Monoclinic Ir2Al8Ge from first principles

The starting structure is a calculated one from the Alexandria database (agm005902016).

Method
Structure relaxed by r2SCAN in our DFT code. Relaxed separately: PBEsol (our DFT code), the machine-learned potential MACE-MPA-0 and the hybrid HSE06 (our DFT code).

Computing times, on virtual CPUs of a shared AMD EPYC server
Method | k-points | One run
r2SCAN (our DFT code) | 7×7×9 | 1.7 min on 1 CPU
r2SCAN (VASP) | 7×7×9 | not given
PBEsol (our DFT code) | 7×7×9 | 72 s on 1 CPU
r2SCAN+SOC (our DFT code) | 7×7×9 | 1.8 min on 4 CPUs
mBEEF (VASP) | 7×7×9 | not given
HSE06 (our DFT code) | 7×7×9 | 87 s on 8 CPUs
HSE03 (our DFT code) | 7×7×9 | 70 s on 8 CPUs
MACE-MPA-0 | n/a | under 1 s on 1 CPU
One run is the wall time to compute the 11-atom cell from scratch, at fixed geometry with those k-points, plus any analysis of its bands, orbitals and charges, which differs between methods.

HSE06 tends to make a metal's bands too wide and its moments too large, so a GGA is often nearer to measurement. The density of states is a broadened average over interpolated bands, and can be 20% or more from the value at the Fermi level itself.

Structure
{"space_group": "C2/m (No. 12)", "abc_angstrom": [6.929, 14.249, 4.702], "angles": [90, 132.62, 90], "sites": [["Al", "4h", 0, 0.1023, 0.5], ["Al", "4i", 0.5542, 0, 0.3033], ["Al", "8j", 0.2528, 0.186, 0.2496], ["Ge", "2a", 0, 0, 0], ["Ir", "4g", 0, 0.3431, 0]]}

Properties
Formation energy (eV/atom): r2SCAN gives −0.485, PBEsol gives −0.465, MACE-MPA-0 gives −0.476, HSE06 gives −0.563
Bulk modulus (GPa): PBEsol gives 133, MACE-MPA-0 gives 148
Density of states within 0.4 eV of E_F (states/eV per atom): r2SCAN gives 0.23, PBEsol gives 0.25, HSE06 gives 0.20
Shear modulus (GPa): PBEsol gives 77, MACE-MPA-0 gives 70

Stability
At 0 K, PBEsol finds no imaginary vibration at the zone centre.